Relaxed structures: Mn2FeO6

In a sheet of Mn2FeO6, every Mn atom was replaced by Mg, V, Zn or Cd. Each began in the structure of Mn2FeO6, and the atoms and the in-plane lattice relaxed within its symmetry.

A sheet of Mn2FeO6, spin-polarized, not the ground state, relaxed in PBEsol (GPAW):
9
Lattice="4.9139 0 0 -2.457 4.2556 0 0 0 14.924" pbc="T T F"
O 1.63 0 6.502
O -0.815 1.412 6.502
O 1.642 2.844 6.502
Fe 0 0 7.462
Mn 2.457 1.419 7.462
Mn 0 2.837 7.462
O 3.284 0 8.422
O 0.815 1.412 8.422
O -1.642 2.844 8.422

A sheet of Mn2FeO6, spin-polarized, not the ground state, relaxed in vdW-DF-cx (SIESTA):
9
Lattice="4.895 0 0 -2.4475 4.2392 0 0 0 14.924" pbc="T T F"
O 1.621 0 6.493
O -0.81 1.404 6.493
O 1.637 2.835 6.493
Fe 0 0 7.462
Mn 2.448 1.413 7.462
Mn 0 2.826 7.462
O 3.274 0 8.432
O 0.81 1.404 8.432
O -1.637 2.835 8.432

A sheet of Mg2FeO6, spin-polarized, unstable to distortion according to a learned potential, relaxed in PBEsol (GPAW):
9
Lattice="5.2375 0 0 -2.6188 4.5358 0 0 0 15.1084" pbc="T T F"
O 1.572 0 6.617
O -0.786 1.362 6.617
O 1.833 3.174 6.617
Fe 0 0 7.554
Mg 2.619 1.512 7.554
Mg 0 3.024 7.554
O 3.665 0 8.492
O 0.786 1.362 8.492
O -1.833 3.174 8.492

A sheet of Mg2FeO6, spin-polarized, unstable to distortion according to a learned potential, relaxed in vdW-DF-cx (SIESTA):
9
Lattice="5.2723 0 0 -2.6361 4.5659 0 0 0 15.1084" pbc="T T F"
O 1.562 0 6.603
O -0.781 1.353 6.603
O 1.855 3.213 6.603
Fe 0 0 7.554
Mg 2.636 1.522 7.554
Mg 0 3.044 7.554
O 3.71 0 8.505
O 0.781 1.353 8.505
O -1.855 3.213 8.505

A sheet of V2FeO6, spin-polarized, unstable to distortion according to a learned potential, relaxed in PBEsol (GPAW):
9
Lattice="4.997 0 0 -2.4985 4.3275 0 0 0 14.9682" pbc="T T F"
O 1.719 0 6.512
O -0.859 1.489 6.512
O 1.639 2.839 6.512
Fe 0 0 7.484
V 2.499 1.443 7.484
V 0 2.885 7.484
O 3.278 0 8.457
O 0.859 1.489 8.457
O -1.639 2.839 8.457

A sheet of V2FeO6, spin-polarized, unstable to distortion according to a learned potential, relaxed in vdW-DF-cx (SIESTA):
9
Lattice="4.9844 0 0 -2.4922 4.3167 0 0 0 14.9682" pbc="T T F"
O 1.72 0 6.503
O -0.86 1.49 6.503
O 1.632 2.827 6.503
Fe 0 0 7.484
V 2.492 1.439 7.484
V 0 2.878 7.484
O 3.264 0 8.465
O 0.86 1.49 8.465
O -1.632 2.827 8.465

A sheet of Zn2FeO6, spin-polarized, relaxed in PBEsol (GPAW):
9
Lattice="5.1031 0 0 -2.5516 4.4194 0 0 0 14.9682" pbc="T T F"
O 1.577 0 6.523
O -0.789 1.366 6.523
O 1.763 3.054 6.523
Fe 0 0 7.484
Zn 2.552 1.473 7.484
Zn 0 2.946 7.484
O 3.526 0 8.445
O 0.789 1.366 8.445
O -1.763 3.054 8.445

A sheet of Zn2FeO6, spin-polarized, relaxed in vdW-DF-cx (SIESTA) (doubtful):
9
Lattice="5.1059 0 0 -2.5529 4.4218 0 0 0 14.9682" pbc="T T F"
O 1.545 0 6.493
O -0.772 1.338 6.493
O 1.781 3.084 6.493
Fe 0 0 7.484
Zn 2.553 1.474 7.484
Zn 0 2.948 7.484
O 3.561 0 8.475
O 0.772 1.338 8.475
O -1.781 3.084 8.475

A sheet of Cd2FeO6, spin-polarized, relaxed in PBEsol (VASP) (doubtful):
9
Lattice="5.4703 0 0 -2.7351 4.7374 0 0 0 15.0599" pbc="T T F"
O 1.521 0 6.521
O -0.76 1.317 6.521
O 1.975 3.421 6.521
Fe 0 0 7.53
Cd 2.735 1.579 7.53
Cd 0 3.158 7.53
O 3.95 0 8.539
O 0.76 1.317 8.539
O -1.975 3.421 8.539

A sheet of Cd2FeO6, spin-polarized, relaxed in vdW-DF-cx (SIESTA):
9
Lattice="5.5146 0 0 -2.7573 4.7757 0 0 0 15.0599" pbc="T T F"
O 1.521 0 6.509
O -0.76 1.317 6.509
O 1.997 3.459 6.509
Fe 0 0 7.53
Cd 2.757 1.592 7.53
Cd 0 3.184 7.53
O 3.994 0 8.551
O 0.76 1.317 8.551
O -1.997 3.459 8.551
